Relaxed structures: TiNb2Al9

One point defect at a time was put into TiNb2Al9: Al vacancy (site 2 of 5); Nb vacancy; C interstitial. The perfect cell has 36 atoms. Its lattice was held, and the atoms relaxed.

TiNb2Al9 (C2/m), relaxed in PBE (CP2K):
{"group": "C2/m", "cell": {"a": 9.451, "b": 3.843, "c": 11.545, "beta": 114.06}, "sites": [["Al", "2b", 0, 0.5, 0], ["Al", "4i", 0.0028, 0.5, 0.3359], ["Al", "4i", 0.248, 0, 0.7492], ["Al", "4i", 0.2484, 0.5, 0.583], ["Al", "4i", 0.2489, 0.5, 0.9163], ["Nb", "4i", 0.0011, 0, 0.1665], ["Ti", "2c", 0, 0, 0.5]]}

A neutral Al vacancy (site 2 of 5) in TiNb2Al9 (C2/m), 36-atom cell, relaxed in PBEsol (Quantum ESPRESSO):
35
Lattice="4.6927 -5.7241 0.0024 -4.6927 -5.7241 -0.0024 4.6765 0 -10.465" pbc="T T T"
Al 6.681 -7.527 -9.694
Al 6.681 -3.922 -9.694
Al 1.968 -5.724 -9.598
Nb 3.923 -7.632 -8.731
Nb 3.923 -3.816 -8.731
Nb -0.756 -5.724 -8.646
Al 1.191 -7.662 -7.889
Al 5.882 -5.724 -7.87
Al 1.191 -3.786 -7.889
Al 3.128 -5.724 -6.967
Al 3.137 -9.524 -6.949
Al 3.137 -1.924 -6.949
Al 5.086 -7.628 -6.109
Al 0.402 -5.724 -6.087
Al 5.086 -3.82 -6.109
Ti 2.329 -7.617 -5.223
Ti 7.034 -5.724 -5.239
Ti 2.329 -3.831 -5.223
Al -0.428 -7.674 -4.324
Al 4.273 -5.724 -4.342
Al -0.428 -3.774 -4.324
Al 1.548 -9.54 -3.519
Al 1.548 -1.908 -3.519
Al 1.549 -5.724 -3.425
Al -1.187 -5.724 -2.616
Al 3.449 -7.516 -2.507
Al 3.449 -3.932 -2.507
Nb 0.716 -7.691 -1.76
Nb -3.866 -5.724 -1.777
Nb 0.716 -3.757 -1.76
Al -1.968 -7.648 -0.878
Al -1.968 -3.801 -0.878
Al -0.045 -9.61 -0.013
Al 0.076 -5.724 -0.04
Al -0.045 -1.838 -0.013

A neutral Al vacancy (site 2 of 5) in TiNb2Al9 (C2/m), 36-atom cell, relaxed in PBE (CP2K):
35
Lattice="4.7257 -5.7646 0.002 -4.7257 -5.7646 -0.002 4.7104 0 -10.5404" pbc="T T T"
Al 6.728 -7.586 -9.759
Al 6.728 -3.943 -9.759
Al 1.982 -5.765 -9.669
Nb 3.951 -7.686 -8.793
Nb 3.951 -3.843 -8.793
Nb -0.763 -5.765 -8.712
Al 1.201 -7.714 -7.946
Al 5.928 -5.765 -7.928
Al 1.201 -3.815 -7.946
Al 3.164 -9.592 -6.997
Al 3.152 -5.765 -7.016
Al 3.164 -1.937 -6.997
Al 5.125 -7.682 -6.153
Al 5.125 -3.847 -6.153
Al 0.408 -5.765 -6.133
Ti 2.347 -7.671 -5.262
Ti 7.084 -5.765 -5.277
Ti 2.347 -3.858 -5.262
Al -0.43 -7.725 -4.356
Al 4.302 -5.765 -4.37
Al -0.43 -3.804 -4.356
Al 1.557 -9.608 -3.546
Al 1.565 -5.765 -3.451
Al 1.557 -1.921 -3.546
Al -1.198 -5.765 -2.632
Al 3.473 -7.577 -2.532
Al 3.473 -3.953 -2.532
Nb 0.724 -7.743 -1.771
Nb -3.897 -5.765 -1.788
Nb 0.724 -3.786 -1.771
Al -1.984 -7.703 -0.883
Al -1.984 -3.826 -0.883
Al -0.054 -9.676 -0.016
Al 0.083 -5.765 -0.033
Al -0.054 -1.853 -0.016

A neutral Nb vacancy in TiNb2Al9 (C2/m), 36-atom cell, relaxed in PBEsol (Quantum ESPRESSO):
35
Lattice="4.6927 -5.7241 0.0024 -4.6927 -5.7241 -0.0024 4.6765 0 -10.465" pbc="T T T"
Al 6.64 -7.634 -9.574
Al 1.958 -5.724 -9.554
Al 6.64 -3.815 -9.574
Nb 3.898 -7.647 -8.744
Nb -0.782 -5.724 -8.729
Nb 3.898 -3.801 -8.744
Al 1.164 -7.636 -7.848
Al 5.862 -5.724 -7.838
Al 1.164 -3.812 -7.848
Al 3.126 -9.54 -6.951
Al 3.137 -5.724 -6.953
Al 3.126 -1.908 -6.951
Al 5.088 -7.639 -6.093
Al 0.397 -5.724 -6.096
Al 5.088 -3.81 -6.093
Ti 2.35 -7.642 -5.209
Ti 7.028 -5.724 -5.227
Ti 2.35 -3.807 -5.209
Al -0.407 -7.638 -4.378
Al 4.283 -5.724 -4.394
Al -0.407 -3.81 -4.378
Al 1.574 -5.724 -3.509
Al 1.51 -9.646 -3.417
Al 1.51 -1.802 -3.417
Al 3.473 -7.665 -2.654
Al -1.175 -5.724 -2.654
Al 3.473 -3.784 -2.654
Nb 0.769 -7.623 -1.738
Nb 0.769 -3.825 -1.738
Al -1.932 -7.668 -0.848
Al 2.705 -5.724 -0.847
Al -1.932 -3.78 -0.848
Al 0.036 -9.652 -0.108
Al 0.036 -1.797 -0.108
Al -0.027 -5.724 -0.002

A neutral Nb vacancy in TiNb2Al9 (C2/m), 36-atom cell, relaxed in PBE (CP2K):
35
Lattice="4.7257 -5.7646 0.002 -4.7257 -5.7646 -0.002 4.7104 0 -10.5404" pbc="T T T"
Al 6.686 -7.688 -9.642
Al 1.97 -5.765 -9.625
Al 6.686 -3.842 -9.642
Nb 3.927 -7.701 -8.808
Nb -0.785 -5.765 -8.793
Nb 3.927 -3.828 -8.808
Al 1.177 -7.69 -7.904
Al 5.905 -5.765 -7.894
Al 1.177 -3.839 -7.904
Al 3.151 -9.607 -7
Al 3.163 -5.765 -7.002
Al 3.151 -1.923 -7
Al 5.127 -7.692 -6.137
Al 0.404 -5.765 -6.139
Al 5.127 -3.837 -6.137
Ti 7.078 -5.765 -5.264
Ti 2.367 -7.696 -5.246
Ti 2.367 -3.834 -5.246
Al -0.41 -7.692 -4.411
Al 4.315 -5.765 -4.422
Al -0.41 -3.837 -4.411
Al 1.586 -5.765 -3.533
Al 1.52 -9.716 -3.439
Al 1.52 -1.813 -3.439
Al 3.5 -7.717 -2.672
Al -1.189 -5.765 -2.674
Al 3.5 -3.813 -2.672
Nb 0.773 -7.68 -1.75
Nb 0.773 -3.849 -1.75
Al -1.951 -7.721 -0.855
Al 2.726 -5.765 -0.852
Al -1.951 -3.808 -0.855
Al 0.035 -9.723 -0.113
Al 0.035 -1.806 -0.113
Al -0.033 -5.765 -0.006

A neutral C interstitial in TiNb2Al9 (C2/m), 36-atom cell, relaxed in PBEsol (Quantum ESPRESSO):
{"group": "C2/m", "cell": {"a": 9.385, "b": 11.448, "c": 11.462, "beta": 114.05}, "sites": [["Al", "2b", 0, 0.5, 0], ["Al", "4g", 0, 0.1664, 0], ["Al", "4i", 0.0052, 0.5, 0.329], ["Al", "4i", 0.2468, 0, 0.7502], ["Al", "4i", 0.2488, 0.5, 0.9164], ["Al", "4i", 0.2491, 0, 0.4158], ["Al", "8j", 0.0021, 0.1651, 0.3329], ["Al", "8j", 0.2477, 0.1678, 0.5838], ["Al", "8j", 0.2487, 0.3308, 0.7516], ["Al", "8j", 0.2487, 0.1662, 0.9174], ["C", "2d", 0, 0.5, 0.5], ["Nb", "4i", 0.0039, 0, 0.1664], ["Nb", "8j", 0.0011, 0.3327, 0.1651], ["Ti", "2c", 0, 0, 0.5], ["Ti", "4h", 0, 0.3247, 0.5]]}

A neutral C interstitial in TiNb2Al9 (C2/m), 36-atom cell, relaxed in PBE (CP2K):
{"group": "C2/m", "cell": {"a": 9.451, "b": 11.529, "c": 11.545, "beta": 114.06}, "sites": [["Al", "2b", 0, 0.5, 0], ["Al", "4g", 0, 0.1665, 0], ["Al", "4i", 0.006, 0.5, 0.3299], ["Al", "4i", 0.2466, 0, 0.7502], ["Al", "4i", 0.2486, 0.5, 0.9162], ["Al", "4i", 0.2488, 0, 0.4157], ["Al", "8j", 0.0021, 0.1652, 0.3329], ["Al", "8j", 0.2475, 0.1679, 0.5837], ["Al", "8j", 0.2486, 0.3306, 0.7517], ["Al", "8j", 0.2486, 0.1661, 0.9175], ["C", "2d", 0, 0.5, 0.5], ["Nb", "4i", 0.004, 0, 0.1664], ["Nb", "8j", 0.0012, 0.3329, 0.1651], ["Ti", "2c", 0, 0, 0.5], ["Ti", "4h", 0, 0.3247, 0.5]]}
